Relaxed structures from a DFT study of interstitial Co in Ge (Fd-3m)

They can include metastable forms and reference structures, such as a clean host or a free molecule. Learned potentials proposed many of the starting structures, and made any amorphous part.

A periodic cell (CoGe54, charge +3), relaxed in r2SCAN:
55
Lattice="8.5147 -8.5147 0 8.5147 0 8.5147 0 -8.5147 8.5147" pbc="T T T"
Ge 7.788 -6.394 2.116
Ge 4.965 -3.553 2.132
Ge 2.123 -0.732 2.118
Ge 3.55 -4.961 3.546
Ge 9.242 -10.636 3.564
Ge 6.394 -7.781 3.564
Ge 7.82 -9.209 4.959
Ge 4.956 -6.378 4.965
Ge 10.637 -6.398 4.988
Ge 2.136 -3.558 4.966
Ge 7.788 -3.545 4.962
Ge 4.972 -0.732 4.962
Ge 9.224 -13.466 6.376
Ge 6.409 -10.623 6.362
Ge 12.053 -10.64 6.365
Ge 3.564 -7.801 6.379
Ge 9.218 -7.816 6.411
Ge 6.391 -4.977 6.364
Ge 7.801 -12.079 7.816
Ge 4.948 -9.23 7.815
Ge 10.676 -9.221 7.812
Ge 2.094 -6.411 7.829
Ge 7.815 -6.358 7.807
Ge 13.493 -6.394 7.83
Ge 5.005 -3.514 7.756
Ge 10.641 -3.541 7.831
Ge 7.81 -0.706 7.783
Ge 12.118 -13.446 9.133
Ge 9.205 -16.342 9.237
Ge 6.379 -13.473 9.229
Ge 3.557 -10.652 9.23
Ge 9.246 -10.629 9.203
Ge 14.904 -10.639 9.21
Ge 6.412 -7.79 9.198
Ge 12.055 -7.786 9.231
Ge 9.242 -4.973 9.23
Ge 13.54 -9.166 10.61
Ge 7.862 -3.496 10.609
Ge 10.564 -12.12 10.713
Ge 7.803 -9.229 10.664
Ge 4.906 -6.466 10.7
Ge 10.649 -6.381 10.66
Co 12.769 -12.756 11.355
Ge 14.979 -13.429 11.995
Ge 12.125 -10.553 12.008
Ge 9.223 -7.803 12.043
Ge 12.008 -16.376 12.098
Ge 9.169 -13.539 12.102
Ge 6.38 -10.651 12.05
Ge 10.617 -9.242 13.51
Ge 7.782 -6.407 13.507
Ge 13.427 -12.113 13.571
Ge 14.867 -16.33 14.898
Ge 9.214 -10.677 14.902
Ge 12.022 -13.523 14.954

A periodic cell (CoGe54, charge +3, atomic moments summing to 3.4 μB), relaxed in r2SCAN:
55
Lattice="8.5147 -8.5147 0 8.5147 0 8.5147 0 -8.5147 8.5147" pbc="T T T"
Ge 7.795 -6.386 2.135
Ge 4.967 -3.557 2.135
Ge 2.08 -0.756 2.104
Ge 6.382 -7.801 3.542
Ge 3.552 -4.97 3.541
Ge 9.221 -10.648 3.579
Ge 7.795 -9.215 4.965
Ge 4.968 -6.385 4.961
Ge 10.604 -6.382 4.968
Ge 2.139 -3.56 4.966
Ge 7.799 -3.552 4.973
Ge 4.969 -0.747 4.967
Ge 9.225 -13.465 6.397
Ge 6.403 -10.641 6.396
Ge 12.045 -10.645 6.396
Ge 3.552 -7.799 6.373
Ge 9.223 -7.823 6.396
Ge 6.383 -4.97 6.374
Ge 7.813 -12.055 7.811
Ge 4.964 -9.217 7.791
Ge 10.636 -9.232 7.812
Ge 2.136 -6.389 7.792
Ge 7.798 -6.384 7.792
Ge 13.481 -6.386 7.829
Ge 4.97 -3.555 7.793
Ge 10.595 -3.513 7.864
Ge 7.842 -0.757 7.864
Ge 9.232 -16.285 9.221
Ge 6.404 -13.465 9.218
Ge 12.045 -13.464 9.209
Ge 14.867 -10.653 9.228
Ge 3.583 -10.636 9.221
Ge 9.224 -10.643 9.225
Ge 6.403 -7.822 9.209
Ge 12.048 -7.82 9.218
Ge 9.215 -5.002 9.228
Ge 10.64 -12.056 10.636
Ge 7.812 -9.227 10.636
Ge 13.481 -9.216 10.649
Ge 4.966 -6.387 10.592
Ge 10.654 -6.388 10.649
Ge 7.84 -3.516 10.625
Ge 12.053 -16.332 12.016
Ge 9.223 -13.46 12.043
Ge 14.907 -13.473 12.032
Ge 6.407 -10.644 12.042
Ge 12.043 -10.638 12.044
Ge 9.229 -7.822 12.044
Co 13.477 -14.913 13.533
Ge 13.474 -12.025 13.485
Ge 10.648 -9.219 13.488
Ge 7.842 -6.394 13.486
Ge 14.95 -16.361 14.927
Ge 12.025 -13.433 14.926
Ge 9.227 -10.642 14.878

A periodic cell (CoGe54, charge +3, atomic moments summing to 1.9 μB), relaxed in r2SCAN:
55
Lattice="8.5147 -8.5147 0 8.5147 0 8.5147 0 -8.5147 8.5147" pbc="T T T"
Ge 7.798 -6.389 2.136
Ge 4.966 -3.556 2.134
Ge 2.104 -0.732 2.125
Ge 6.383 -7.804 3.534
Ge 3.549 -4.968 3.532
Ge 9.224 -10.645 3.56
Ge 7.799 -9.218 4.97
Ge 4.967 -6.386 4.964
Ge 10.614 -6.374 4.977
Ge 2.135 -3.556 4.97
Ge 7.8 -3.552 4.973
Ge 4.975 -0.739 4.976
Ge 9.227 -13.468 6.387
Ge 6.399 -10.639 6.387
Ge 12.048 -10.647 6.386
Ge 3.552 -7.801 6.367
Ge 9.22 -7.818 6.385
Ge 6.382 -4.971 6.367
Ge 7.812 -12.055 7.814
Ge 4.965 -9.218 7.801
Ge 10.635 -9.232 7.813
Ge 2.135 -6.388 7.8
Ge 7.798 -6.386 7.8
Ge 13.482 -6.387 7.826
Ge 4.967 -3.555 7.799
Ge 10.601 -3.508 7.874
Ge 7.848 -0.756 7.875
Ge 9.235 -16.296 9.218
Ge 6.397 -13.473 9.204
Ge 12.048 -13.468 9.207
Ge 14.875 -10.656 9.22
Ge 3.57 -10.632 9.219
Ge 9.223 -10.643 9.22
Ge 6.399 -7.819 9.208
Ge 12.051 -7.815 9.205
Ge 9.212 -4.992 9.219
Ge 10.64 -12.057 10.643
Ge 7.808 -9.229 10.644
Ge 13.482 -9.218 10.649
Ge 4.966 -6.386 10.611
Ge 7.827 -3.528 10.638
Ge 10.65 -6.387 10.651
Ge 12.05 -16.331 12.026
Ge 9.218 -13.468 12.032
Ge 14.91 -13.473 12.031
Ge 6.397 -10.649 12.033
Ge 12.05 -10.636 12.034
Ge 9.228 -7.819 12.035
Ge 13.474 -12.031 13.49
Ge 10.648 -9.221 13.489
Ge 7.834 -6.399 13.494
Co 13.486 -14.909 13.576
Ge 14.959 -16.381 14.92
Ge 12.008 -13.422 14.914
Ge 9.225 -10.645 14.867

A periodic cell (CoGe54, charge +1), relaxed in r2SCAN:
55
Lattice="8.5147 -8.5147 0 8.5147 0 8.5147 0 -8.5147 8.5147" pbc="T T T"
Ge 7.799 -6.389 2.127
Ge 4.962 -3.554 2.125
Ge 2.123 -0.72 2.128
Ge 9.23 -10.644 3.551
Ge 6.39 -7.798 3.55
Ge 3.55 -4.965 3.555
Ge 7.807 -9.224 4.96
Ge 4.96 -6.393 4.967
Ge 10.655 -6.376 4.969
Ge 2.122 -3.556 4.968
Ge 7.781 -3.547 4.967
Ge 4.966 -0.738 4.967
Ge 6.366 -10.667 6.326
Ge 9.238 -13.483 6.41
Ge 12.054 -10.645 6.377
Ge 3.549 -7.79 6.41
Ge 9.226 -7.806 6.383
Ge 6.386 -4.975 6.373
Ge 7.79 -12.065 7.785
Ge 4.963 -9.242 7.783
Ge 10.666 -9.207 7.8
Ge 7.822 -6.366 7.797
Ge 13.491 -6.388 7.818
Ge 4.985 -3.534 7.772
Ge 10.642 -3.542 7.821
Ge 7.805 -0.71 7.808
Ge 2.15 -6.363 7.869
Ge 9.223 -16.323 9.233
Ge 6.391 -13.475 9.227
Ge 12.122 -13.427 9.22
Ge 14.891 -10.654 9.222
Ge 3.554 -10.64 9.228
Ge 9.231 -10.641 9.175
Ge 6.391 -7.803 9.17
Ge 12.063 -7.78 9.228
Ge 9.248 -4.97 9.227
Ge 7.809 -9.22 10.642
Ge 13.507 -9.184 10.611
Ge 7.844 -3.527 10.611
Ge 10.559 -12.045 10.723
Ge 4.98 -6.475 10.716
Ge 10.642 -6.388 10.661
Co 12.767 -12.774 11.366
Ge 14.98 -13.503 11.981
Ge 6.385 -10.644 12.048
Ge 12.048 -10.56 11.988
Ge 12.038 -16.363 12.097
Ge 9.184 -13.504 12.097
Ge 9.219 -7.811 12.068
Ge 13.422 -12.12 13.497
Ge 10.64 -9.231 13.535
Ge 7.795 -6.387 13.532
Ge 14.878 -16.339 14.907
Ge 12.043 -13.5 14.94
Ge 9.208 -10.665 14.91

A periodic cell (CoGe54, charge +1, atomic moments summing to 1.9 μB), relaxed in r2SCAN:
55
Lattice="8.5147 -8.5147 0 8.5147 0 8.5147 0 -8.5147 8.5147" pbc="T T T"
Ge 7.81 -6.393 2.127
Ge 4.959 -3.563 2.121
Ge 2.107 -0.749 2.09
Ge 9.225 -10.648 3.563
Ge 6.387 -7.803 3.551
Ge 3.55 -4.973 3.557
Ge 7.804 -9.222 4.961
Ge 4.968 -6.39 4.964
Ge 10.627 -6.412 4.956
Ge 2.133 -3.552 4.963
Ge 7.79 -3.557 4.963
Ge 4.952 -0.721 4.965
Ge 9.226 -13.467 6.4
Ge 6.409 -10.65 6.398
Ge 12.05 -10.646 6.402
Ge 3.554 -7.799 6.394
Ge 9.226 -7.824 6.402
Ge 6.378 -4.973 6.39
Ge 7.82 -12.056 7.819
Ge 4.974 -9.227 7.789
Ge 10.636 -9.237 7.816
Ge 2.135 -6.379 7.799
Ge 7.8 -6.392 7.792
Ge 13.478 -6.38 7.806
Ge 4.964 -3.554 7.8
Ge 10.604 -3.513 7.81
Ge 7.825 -0.732 7.83
Ge 9.235 -16.309 9.22
Ge 6.401 -13.482 9.225
Ge 12.053 -13.471 9.234
Ge 3.566 -10.652 9.208
Ge 14.887 -10.65 9.225
Ge 6.393 -7.817 9.225
Ge 12.059 -7.813 9.222
Ge 9.232 -4.987 9.209
Ge 9.228 -10.643 9.253
Ge 10.646 -12.063 10.65
Ge 7.8 -9.224 10.642
Ge 13.486 -9.22 10.64
Ge 4.968 -6.386 10.63
Ge 10.652 -6.384 10.639
Ge 7.84 -3.531 10.604
Ge 12.026 -16.348 12.026
Ge 14.928 -13.449 12.028
Ge 6.384 -10.646 12.049
Ge 9.225 -13.479 12.063
Ge 12.063 -10.64 12.061
Ge 9.222 -7.808 12.052
Co 13.421 -14.846 13.505
Ge 13.503 -12.049 13.472
Ge 10.653 -9.209 13.479
Ge 7.818 -6.376 13.484
Ge 14.923 -16.344 14.936
Ge 9.213 -10.631 14.866
Ge 12.04 -13.458 14.952

A periodic cell (CoGe54, charge -1), relaxed in r2SCAN:
55
Lattice="8.5147 -8.5147 0 8.5147 0 8.5147 0 -8.5147 8.5147" pbc="T T T"
Ge 7.814 -6.367 2.117
Ge 4.976 -3.59 2.07
Ge 2.176 -0.582 2.259
Ge 9.226 -10.648 3.536
Ge 6.402 -7.82 3.531
Ge 3.561 -4.983 3.529
Ge 4.982 -6.403 4.943
Ge 2.136 -3.567 4.943
Ge 5.052 -0.882 4.896
Ge 7.817 -9.231 4.962
Ge 7.862 -3.59 4.953
Ge 10.747 -6.275 5.056
Ge 6.382 -10.698 6.335
Ge 9.291 -7.801 6.338
Ge 9.247 -13.519 6.365
Ge 12.088 -10.686 6.372
Ge 3.563 -7.828 6.371
Ge 6.408 -4.986 6.374
Ge 13.34 -6.239 7.704
Ge 7.812 -12.097 7.757
Ge 4.983 -9.274 7.755
Ge 10.679 -9.239 7.762
Ge 2.141 -6.41 7.793
Ge 7.855 -6.408 7.756
Ge 4.985 -3.573 7.799
Ge 7.655 -0.564 7.783
Ge 10.401 -3.297 8.031
Ge 6.457 -7.881 9.138
Ge 9.222 -16.318 9.244
Ge 6.375 -13.521 9.159
Ge 12.093 -13.523 9.212
Ge 9.274 -10.698 9.17
Ge 14.901 -10.648 9.239
Ge 12.107 -7.795 9.155
Ge 3.56 -10.538 9.324
Ge 9.135 -4.982 9.309
Ge 5.042 -6.466 10.526
Ge 10.678 -12.099 10.622
Ge 7.859 -9.287 10.586
Ge 13.468 -9.233 10.627
Ge 10.685 -6.402 10.586
Ge 7.69 -3.602 10.757
Ge 6.465 -10.762 11.993
Ge 9.332 -7.888 11.99
Ge 9.287 -13.519 12.076
Ge 12.102 -10.703 12.067
Ge 12.296 -16.24 12.199
Ge 14.821 -13.706 12.178
Ge 7.954 -6.478 13.4
Ge 10.686 -9.283 13.461
Ge 13.392 -12.156 13.552
Co 13.13 -14.529 13.823
Ge 14.785 -16.22 14.691
Ge 9.097 -10.513 14.901
Ge 11.784 -13.181 15.152

A periodic cell (CoGe54, charge -1, atomic moments summing to 1.6 μB), relaxed in r2SCAN:
55
Lattice="8.5147 -8.5147 0 8.5147 0 8.5147 0 -8.5147 8.5147" pbc="T T T"
Ge 7.796 -6.386 2.09
Ge 4.981 -3.583 2.085
Ge 2.13 -0.69 2.166
Ge 6.394 -7.811 3.537
Ge 3.559 -4.976 3.541
Ge 9.214 -10.653 3.567
Ge 5.002 -0.768 4.93
Ge 7.806 -9.223 4.976
Ge 4.978 -6.394 4.959
Ge 10.625 -6.361 4.965
Ge 2.142 -3.554 4.96
Ge 7.819 -3.58 4.956
Ge 9.254 -13.495 6.398
Ge 6.388 -10.656 6.388
Ge 12.084 -10.657 6.387
Ge 3.566 -7.812 6.4
Ge 9.243 -7.805 6.383
Ge 6.396 -4.98 6.401
Ge 13.479 -6.37 7.613
Ge 7.817 -12.072 7.792
Ge 4.98 -9.237 7.816
Ge 10.663 -9.229 7.789
Ge 2.145 -6.398 7.821
Ge 7.819 -6.4 7.812
Ge 4.979 -3.556 7.816
Ge 7.816 -0.726 7.793
Ge 10.527 -3.433 7.904
Ge 6.364 -13.527 9.149
Ge 12.12 -7.772 9.145
Ge 9.227 -16.339 9.233
Ge 12.079 -13.496 9.24
Ge 9.247 -10.656 9.213
Ge 14.92 -10.655 9.243
Ge 6.412 -7.829 9.248
Ge 3.554 -10.617 9.274
Ge 9.194 -4.978 9.279
Ge 10.654 -12.07 10.638
Ge 7.838 -9.247 10.644
Ge 13.485 -9.212 10.602
Ge 4.975 -6.403 10.648
Ge 10.685 -6.399 10.597
Ge 7.756 -3.584 10.701
Ge 9.225 -13.497 12.046
Ge 6.417 -10.698 12.038
Ge 12.078 -10.638 12.046
Ge 9.289 -7.83 12.045
Ge 12.093 -16.34 12.111
Ge 14.882 -13.548 12.155
Co 13.098 -14.593 13.512
Ge 13.454 -12.039 13.485
Ge 10.678 -9.239 13.474
Ge 7.886 -6.414 13.457
Ge 14.93 -16.343 14.857
Ge 9.206 -10.626 14.889
Ge 11.91 -13.329 15.009

A periodic cell (CoGe54, charge -3), relaxed in r2SCAN:
55
Lattice="8.5147 -8.5147 0 8.5147 0 8.5147 0 -8.5147 8.5147" pbc="T T T"
Ge 7.86 -6.332 2.098
Ge 5.012 -3.49 2.101
Ge 2.054 -0.791 2.122
Ge 9.101 -10.769 3.477
Ge 6.42 -7.769 3.516
Ge 3.579 -4.935 3.518
Ge 7.828 -9.221 4.916
Ge 4.999 -6.354 4.948
Ge 10.676 -6.37 4.862
Ge 2.131 -3.528 4.923
Ge 7.844 -3.497 4.934
Ge 4.984 -0.661 4.888
Ge 12.118 -10.618 6.296
Ge 9.256 -7.754 6.287
Ge 9.273 -13.474 6.378
Ge 6.396 -10.591 6.373
Ge 3.579 -7.773 6.395
Ge 6.426 -4.93 6.376
Ge 10.743 -9.126 7.678
Ge 13.558 -6.308 7.746
Ge 7.858 -12.008 7.757
Ge 4.98 -9.212 7.818
Ge 2.141 -6.374 7.824
Ge 7.865 -6.364 7.759
Ge 10.575 -3.593 7.846
Ge 4.994 -3.496 7.767
Ge 7.765 -0.783 7.861
Ge 9.316 -10.554 9.142
Ge 9.218 -16.347 9.218
Ge 6.436 -13.424 9.194
Ge 12.104 -13.439 9.182
Ge 3.519 -10.653 9.209
Ge 6.434 -7.768 9.175
Ge 12.141 -7.728 9.161
Ge 14.93 -10.733 9.337
Ge 9.14 -4.942 9.326
Ge 5.003 -6.358 10.544
Ge 10.713 -11.975 10.59
Ge 7.888 -9.161 10.589
Ge 13.512 -9.177 10.576
Ge 10.688 -6.358 10.576
Ge 7.481 -3.879 10.893
Ge 12.029 -16.351 11.894
Ge 9.303 -13.406 12.021
Ge 6.446 -10.554 12.027
Ge 12.1 -10.536 12.049
Ge 9.327 -7.775 12.049
Ge 14.278 -14.109 12.745
Ge 13.455 -11.945 13.477
Ge 10.668 -9.201 13.488
Ge 7.921 -6.423 13.487
Co 12.891 -15.472 14.009
Ge 15.001 -16.324 14.942
Ge 12.055 -13.385 14.914
Ge 9.24 -10.627 14.943

A periodic cell (CoGe54, charge -2, atomic moments summing to 0.6 μB), relaxed in r2SCAN:
55
Lattice="8.5147 -8.5147 0 8.5147 0 8.5147 0 -8.5147 8.5147" pbc="T T T"
Ge 7.821 -6.379 2.104
Ge 4.994 -3.6 2.066
Ge 2.199 -0.569 2.273
Ge 9.228 -10.648 3.536
Ge 6.402 -7.818 3.533
Ge 3.564 -4.989 3.525
Ge 2.137 -3.568 4.937
Ge 5.055 -0.878 4.882
Ge 7.819 -9.233 4.967
Ge 4.981 -6.405 4.955
Ge 10.732 -6.269 5.037
Ge 7.864 -3.591 4.957
Ge 6.368 -10.698 6.335
Ge 9.289 -7.789 6.33
Ge 9.252 -13.532 6.357
Ge 12.105 -10.691 6.357
Ge 3.558 -7.83 6.389
Ge 6.409 -4.985 6.389
Ge 7.814 -12.1 7.74
Ge 10.688 -9.237 7.736
Ge 13.355 -6.254 7.675
Ge 4.98 -9.277 7.775
Ge 2.131 -6.415 7.811
Ge 7.859 -6.406 7.773
Ge 4.995 -3.561 7.813
Ge 7.655 -0.557 7.767
Ge 10.403 -3.297 8.044
Ge 6.38 -13.536 9.144
Ge 12.12 -7.801 9.141
Ge 12.094 -13.522 9.205
Ge 9.276 -10.693 9.151
Ge 14.928 -10.646 9.246
Ge 6.447 -7.872 9.151
Ge 9.223 -16.353 9.253
Ge 3.561 -10.55 9.347
Ge 9.138 -4.983 9.332
Ge 5.032 -6.454 10.529
Ge 10.676 -12.092 10.613
Ge 7.866 -9.285 10.583
Ge 13.477 -9.237 10.617
Ge 10.692 -6.415 10.578
Ge 7.676 -3.615 10.777
Ge 6.472 -10.762 11.993
Ge 9.332 -7.886 11.998
Ge 9.277 -13.512 12.063
Ge 12.093 -10.69 12.064
Ge 12.297 -16.226 12.215
Ge 14.8 -13.704 12.195
Ge 7.946 -6.473 13.394
Ge 13.383 -12.142 13.54
Ge 10.68 -9.283 13.471
Co 13.101 -14.511 13.809
Ge 14.756 -16.198 14.674
Ge 9.102 -10.525 14.923
Ge 11.774 -13.184 15.155

A periodic cell (CoGe54, atomic moments summing to 1 μB), relaxed in r2SCAN:
55
Lattice="8.5147 -8.5147 0 8.5147 0 8.5147 0 -8.5147 8.5147" pbc="T T T"
Ge 7.799 -6.389 2.126
Ge 4.965 -3.551 2.123
Ge 2.125 -0.718 2.129
Ge 6.388 -7.8 3.55
Ge 9.228 -10.645 3.552
Ge 3.548 -4.966 3.557
Ge 10.673 -6.356 4.949
Ge 7.814 -9.216 4.959
Ge 4.958 -6.398 4.966
Ge 2.117 -3.559 4.968
Ge 7.785 -3.552 4.963
Ge 4.961 -0.733 4.965
Ge 9.221 -13.493 6.405
Ge 12.057 -10.65 6.382
Ge 6.384 -10.646 6.358
Ge 3.54 -7.807 6.404
Ge 9.243 -7.789 6.371
Ge 6.382 -4.972 6.379
Ge 7.807 -12.055 7.789
Ge 4.973 -9.225 7.79
Ge 10.664 -9.202 7.789
Ge 2.132 -6.383 7.838
Ge 7.828 -6.367 7.787
Ge 13.487 -6.383 7.812
Ge 4.966 -3.552 7.78
Ge 10.646 -3.545 7.815
Ge 7.788 -0.727 7.82
Ge 9.216 -16.33 9.234
Ge 6.396 -13.473 9.226
Ge 12.088 -13.461 9.217
Ge 14.873 -10.673 9.243
Ge 3.556 -10.635 9.228
Ge 9.241 -10.627 9.196
Ge 6.404 -7.79 9.193
Ge 12.068 -7.785 9.23
Ge 9.243 -4.965 9.231
Ge 7.809 -9.22 10.635
Ge 13.491 -9.198 10.624
Ge 7.831 -3.542 10.627
Ge 10.576 -12.053 10.678
Ge 4.974 -6.459 10.675
Ge 10.641 -6.39 10.653
Co 12.764 -12.78 11.367
Ge 14.963 -13.493 12.029
Ge 12.054 -10.577 12.032
Ge 12.052 -16.35 12.084
Ge 9.196 -13.491 12.081
Ge 6.387 -10.642 12.055
Ge 9.219 -7.811 12.074
Ge 13.458 -12.084 13.498
Ge 10.626 -9.242 13.514
Ge 7.786 -6.403 13.511
Ge 14.88 -16.344 14.918
Ge 12.063 -13.481 14.931
Ge 9.202 -10.665 14.92

A periodic cell (CoGe54, charge +2, atomic moments summing to 1.1 μB), relaxed in r2SCAN:
55
Lattice="8.5147 -8.5147 0 8.5147 0 8.5147 0 -8.5147 8.5147" pbc="T T T"
Ge 7.792 -6.386 2.127
Ge 4.962 -3.553 2.127
Ge 2.128 -0.723 2.127
Ge 9.235 -10.647 3.551
Ge 6.384 -7.795 3.552
Ge 3.551 -4.964 3.552
Ge 7.819 -9.212 4.949
Ge 4.962 -6.383 4.971
Ge 10.646 -6.385 4.959
Ge 2.132 -3.553 4.97
Ge 7.783 -3.548 4.97
Ge 4.967 -0.733 4.971
Ge 9.238 -13.473 6.399
Ge 6.405 -10.629 6.355
Ge 12.058 -10.647 6.382
Ge 3.558 -7.79 6.4
Ge 9.23 -7.803 6.38
Ge 6.386 -4.973 6.382
Ge 7.792 -12.073 7.795
Ge 4.955 -9.24 7.793
Ge 10.667 -9.206 7.796
Ge 2.109 -6.403 7.84
Ge 7.827 -6.365 7.794
Ge 13.486 -6.386 7.811
Ge 4.979 -3.538 7.794
Ge 10.643 -3.547 7.815
Ge 7.801 -0.714 7.812
Ge 9.209 -16.335 9.245
Ge 6.381 -13.478 9.222
Ge 12.075 -13.476 9.181
Ge 3.552 -10.649 9.223
Ge 9.207 -10.613 9.157
Ge 14.897 -10.647 9.232
Ge 6.421 -7.828 9.152
Ge 12.061 -7.784 9.223
Ge 9.244 -4.971 9.224
Ge 13.491 -9.191 10.629
Ge 7.838 -3.541 10.629
Ge 10.54 -12.008 10.685
Ge 7.804 -9.227 10.655
Ge 5.018 -6.494 10.674
Ge 10.648 -6.383 10.656
Co 12.776 -12.768 11.356
Ge 15.004 -13.54 12.024
Ge 12.009 -10.537 12.033
Ge 12.052 -16.356 12.078
Ge 9.189 -13.492 12.079
Ge 6.38 -10.649 12.053
Ge 9.224 -7.806 12.053
Ge 13.467 -12.071 13.532
Ge 10.607 -9.205 13.558
Ge 7.822 -6.419 13.553
Ge 14.876 -16.342 14.912
Ge 12.047 -13.496 14.915
Ge 9.202 -10.669 14.915

A periodic cell (CoGe54, charge +2, atomic moments summing to 2.6 μB), relaxed in r2SCAN:
55
Lattice="8.5147 -8.5147 0 8.5147 0 8.5147 0 -8.5147 8.5147" pbc="T T T"
Ge 7.789 -6.394 2.116
Ge 4.962 -3.553 2.124
Ge 2.122 -0.727 2.117
Ge 9.24 -10.638 3.562
Ge 6.392 -7.789 3.562
Ge 3.553 -4.962 3.555
Ge 7.833 -9.197 4.952
Ge 4.961 -6.384 4.967
Ge 10.647 -6.383 4.963
Ge 2.132 -3.554 4.967
Ge 7.787 -3.552 4.96
Ge 4.963 -0.729 4.96
Ge 9.219 -13.473 6.379
Ge 6.449 -10.582 6.411
Ge 12.057 -10.646 6.382
Ge 3.557 -7.812 6.379
Ge 9.235 -7.796 6.399
Ge 6.385 -4.973 6.38
Ge 7.81 -12.074 7.814
Ge 4.957 -9.219 7.814
Ge 10.674 -9.207 7.799
Ge 2.065 -6.451 7.782
Ge 7.826 -6.357 7.798
Ge 13.485 -6.386 7.814
Ge 4.978 -3.539 7.785
Ge 10.644 -3.544 7.815
Ge 7.792 -0.722 7.794
Ge 12.04 -13.513 9.112
Ge 9.195 -16.351 9.24
Ge 6.382 -13.477 9.227
Ge 3.553 -10.647 9.227
Ge 9.225 -10.603 9.189
Ge 14.895 -10.649 9.232
Ge 6.431 -7.806 9.187
Ge 12.064 -7.789 9.234
Ge 9.242 -4.966 9.235
Ge 10.558 -12.083 10.636
Ge 13.508 -9.19 10.632
Ge 4.947 -6.477 10.633
Ge 7.841 -3.523 10.632
Ge 7.803 -9.228 10.659
Ge 10.651 -6.38 10.654
Co 12.772 -12.773 11.355
Ge 9.225 -7.805 12.05
Ge 12.035 -16.357 12.077
Ge 9.187 -13.51 12.076
Ge 14.986 -13.464 12.073
Ge 6.378 -10.652 12.056
Ge 12.082 -10.555 12.077
Ge 10.597 -9.227 13.522
Ge 7.803 -6.43 13.521
Ge 13.502 -12.035 13.598
Ge 14.868 -16.34 14.91
Ge 12.049 -13.494 14.925
Ge 9.203 -10.676 14.912

A periodic cell (CoGe54, charge +2, atomic moments summing to 1.2 μB), relaxed in r2SCAN:
55
Lattice="8.5147 -8.5147 0 8.5147 0 8.5147 0 -8.5147 8.5147" pbc="T T T"
Ge 7.813 -6.384 2.129
Ge 4.98 -3.556 2.13
Ge 2.152 -0.698 2.11
Ge 9.245 -10.643 3.518
Ge 6.38 -7.808 3.521
Ge 3.556 -4.985 3.526
Co 7.727 -11.997 5.004
Ge 7.809 -9.206 4.959
Ge 4.977 -6.39 4.965
Ge 10.647 -6.39 4.964
Ge 2.154 -3.564 4.976
Ge 7.812 -3.557 4.959
Ge 4.976 -0.723 4.963
Ge 9.267 -13.533 6.404
Ge 6.355 -10.594 6.426
Ge 12.071 -10.639 6.389
Ge 3.552 -7.809 6.36
Ge 9.246 -7.814 6.387
Ge 6.397 -4.974 6.371
Ge 7.818 -12.073 7.81
Ge 10.657 -9.226 7.81
Ge 2.165 -6.426 7.85
Ge 7.811 -6.394 7.792
Ge 13.48 -6.402 7.811
Ge 4.98 -3.558 7.792
Ge 10.646 -3.555 7.793
Ge 7.811 -0.724 7.795
Ge 4.931 -9.193 7.855
Ge 9.207 -16.333 9.219
Ge 6.384 -13.498 9.212
Ge 12.078 -13.469 9.218
Ge 3.547 -10.675 9.222
Ge 9.242 -10.643 9.214
Ge 14.896 -10.643 9.209
Ge 6.416 -7.807 9.221
Ge 12.069 -7.815 9.227
Ge 9.244 -4.99 9.207
Ge 10.649 -12.071 10.646
Ge 7.811 -9.239 10.646
Ge 13.486 -9.234 10.635
Ge 4.948 -6.421 10.623
Ge 10.652 -6.397 10.637
Ge 7.809 -3.56 10.609
Ge 14.887 -13.511 12.029
Ge 12.068 -10.638 12.045
Ge 9.242 -7.815 12.042
Ge 12.067 -16.331 12.072
Ge 9.233 -13.487 12.056
Ge 6.394 -10.653 12.056
Ge 13.467 -12.064 13.486
Ge 10.645 -9.236 13.482
Ge 7.813 -6.417 13.486
Ge 14.892 -16.332 14.905
Ge 12.07 -13.504 14.904
Ge 9.227 -10.655 14.887

A periodic cell (CoGe54, charge +1, atomic moments summing to 1.8 μB), relaxed in r2SCAN:
55
Lattice="8.5147 -8.5147 0 8.5147 0 8.5147 0 -8.5147 8.5147" pbc="T T T"
Ge 7.831 -6.393 2.117
Ge 4.968 -3.549 2.142
Ge 2.145 -0.721 2.113
Ge 9.25 -10.671 3.521
Ge 6.351 -7.769 3.519
Ge 3.557 -4.983 3.556
Ge 7.794 -9.222 4.846
Ge 10.699 -6.41 4.945
Ge 4.965 -6.39 4.987
Ge 2.141 -3.563 4.964
Ge 7.828 -3.568 4.976
Ge 4.992 -0.728 4.97
Ge 9.251 -13.517 6.382
Ge 12.103 -10.68 6.384
Ge 6.342 -10.626 6.354
Ge 3.551 -7.82 6.393
Ge 9.214 -7.765 6.353
Ge 6.404 -4.981 6.392
Co 8.545 -9.937 7.102
Ge 7.85 -12.137 7.845
Ge 4.959 -9.229 7.816
Ge 2.144 -6.408 7.808
Ge 7.811 -6.388 7.816
Ge 13.498 -6.407 7.796
Ge 4.998 -3.57 7.807
Ge 10.654 -3.567 7.803
Ge 7.822 -0.729 7.804
Ge 10.728 -9.288 7.855
Ge 9.235 -16.336 9.224
Ge 12.099 -13.516 9.213
Ge 3.553 -10.666 9.229
Ge 14.919 -10.657 9.227
Ge 6.407 -7.83 9.234
Ge 9.241 -4.979 9.232
Ge 6.364 -13.499 9.253
Ge 12.078 -7.789 9.254
Ge 9.264 -10.697 9.359
Ge 13.489 -9.252 10.634
Ge 4.991 -6.41 10.643
Ge 7.817 -3.567 10.63
Ge 10.717 -12.139 10.685
Ge 7.811 -9.239 10.681
Ge 10.638 -6.396 10.657
Ge 12.094 -16.358 12.057
Ge 9.232 -13.513 12.084
Ge 14.939 -13.513 12.059
Ge 6.401 -10.672 12.088
Ge 12.092 -10.653 12.084
Ge 9.245 -7.827 12.086
Ge 13.502 -12.12 13.464
Ge 10.659 -9.25 13.49
Ge 7.819 -6.416 13.484
Ge 14.92 -16.343 14.912
Ge 12.077 -13.5 14.918
Ge 9.24 -10.662 14.913
